Relaxed structures: HfZrSi2

Films of HfZrSi2 were cut with (010) or (100) faces. Each has the bulk's composition, and bare surfaces. Indices refer to the conventional cell of the ordered crystal (P21/m). The in-plane lattice was held at the bulk's, and all atoms relaxed.

The (100) surface of HfZrSi2 (P21/m), 10.6 Å film, relaxed in PBE (GPAW):
16
Lattice="3.8008 0 0 0 6.9596 0 0 0 22.2344" pbc="T T F"
Si 2.851 0.226 6.569
Zr 0.95 2.048 6.629
Si 2.851 3.775 7.591
Hf 0.95 5.779 7.849
Hf 2.851 1.263 9.164
Si 0.95 3.194 9.208
Zr 2.851 4.738 10.4
Si 0.95 6.691 10.386
Si 2.851 0.317 11.849
Zr 0.95 2.27 11.835
Si 2.851 3.814 13.026
Hf 0.95 5.745 13.07
Hf 2.851 1.229 14.386
Si 0.95 3.233 14.643
Zr 2.851 4.96 15.606
Si 0.95 6.783 15.666
